Relaxed structures: CsCo2Se2

In CsCo2Se2, one Se atom in 10 was replaced by Br, Te or I. All runs used one cell of 25 atoms, in which the atoms and the lattice relaxed.

CsCo2Se2 (I4/mmm), spin-polarized, relaxed in PBEsol:
{"group": "I4/mmm", "cell": {"a": 3.836, "c": 14.211}, "sites": [["Co", "4d", 0, 0.5, 0.25], ["Cs", "2a", 0, 0, 0], ["Se", "4e", 0, 0, 0.3406]]}

Br substituting for Se in CsCo2Se2 (I4/mmm), 1 in 10, spin-polarized, relaxed in PBEsol:
{"group": "I4", "cell": {"a": 8.606, "c": 14.24}, "sites": [["Br", "2a", 0, 0, 0.8556], ["Co", "4b", 0, 0.5, 0.4476], ["Co", "8c", 0.0999, 0.2, 0.4493], ["Co", "8c", 0.1041, 0.2071, 0.9546], ["Cs", "2a", 0, 0, 0.1996], ["Cs", "8c", 0.1012, 0.6987, 0.6985], ["Se", "2a", 0, 0, 0.5387], ["Se", "8c", 0.0991, 0.7007, 0.3588], ["Se", "8c", 0.0999, 0.697, 0.0416]]}

Br substituting for Se in CsCo2Se2 (I4/mmm), 1 in 10, spin-polarized, relaxed in r2SCAN (doubtful):
{"group": "I4", "cell": {"a": 8.83, "c": 15.375}, "sites": [["Br", "2a", 0, 0, 0.8513], ["Co", "4b", 0, 0.5, 0.4446], ["Co", "8c", 0.0939, 0.1971, 0.4489], ["Co", "8c", 0.1179, 0.2233, 0.9595], ["Cs", "2a", 0, 0, 0.1962], ["Cs", "8c", 0.1019, 0.6993, 0.6981], ["Se", "2a", 0, 0, 0.551], ["Se", "8c", 0.0975, 0.7024, 0.35], ["Se", "8c", 0.0985, 0.6934, 0.0466]]}

Te substituting for Se in CsCo2Se2 (I4/mmm), 1 in 10, spin-polarized, relaxed in PBEsol:
{"group": "I4", "cell": {"a": 8.622, "c": 14.337}, "sites": [["Co", "4b", 0, 0.5, 0.0494], ["Co", "8c", 0.0995, 0.1978, 0.05], ["Co", "8c", 0.1038, 0.209, 0.5543], ["Cs", "2a", 0, 0, 0.7993], ["Cs", "8c", 0.1028, 0.6944, 0.2969], ["Se", "2a", 0, 0, 0.1409], ["Se", "8c", 0.0984, 0.7006, 0.96], ["Se", "8c", 0.1015, 0.6983, 0.6404], ["Te", "2a", 0, 0, 0.4547]]}

Te substituting for Se in CsCo2Se2 (I4/mmm), 1 in 10, spin-polarized, relaxed in r2SCAN (doubtful):
{"group": "I4", "cell": {"a": 8.793, "c": 15.575}, "sites": [["Co", "4b", 0, 0.5, 0.4533], ["Co", "8c", 0.1, 0.2083, 0.9519], ["Co", "8c", 0.1068, 0.195, 0.4502], ["Cs", "2a", 0, 0, 0.2017], ["Cs", "8c", 0.1034, 0.6944, 0.6959], ["Se", "2a", 0, 0, 0.549], ["Se", "8c", 0.0936, 0.6987, 0.3541], ["Se", "8c", 0.1021, 0.6996, 0.0473], ["Te", "2a", 0, 0, 0.8448]]}

I substituting for Se in CsCo2Se2 (I4/mmm), 1 in 10, spin-polarized, relaxed in PBEsol:
{"group": "I4", "cell": {"a": 8.642, "c": 14.342}, "sites": [["Co", "4b", 0, 0.5, 0.448], ["Co", "8c", 0.1002, 0.1983, 0.4495], ["Co", "8c", 0.106, 0.2125, 0.9566], ["Cs", "2a", 0, 0, 0.1992], ["Cs", "8c", 0.1037, 0.6938, 0.6959], ["I", "2a", 0, 0, 0.8533], ["Se", "2a", 0, 0, 0.5389], ["Se", "8c", 0.0975, 0.7011, 0.3598], ["Se", "8c", 0.1013, 0.6964, 0.0414]]}

I substituting for Se in CsCo2Se2 (I4/mmm), 1 in 10, spin-polarized, relaxed in r2SCAN (doubtful):
{"group": "I4", "cell": {"a": 8.873, "c": 15.461}, "sites": [["Co", "4b", 0, 0.5, 0.445], ["Co", "8c", 0.095, 0.1962, 0.4493], ["Co", "8c", 0.1195, 0.228, 0.9608], ["Cs", "2a", 0, 0, 0.1964], ["Cs", "8c", 0.1042, 0.6956, 0.6952], ["I", "2a", 0, 0, 0.8525], ["Se", "2a", 0, 0, 0.5504], ["Se", "8c", 0.0949, 0.7029, 0.3508], ["Se", "8c", 0.0995, 0.6926, 0.0466]]}
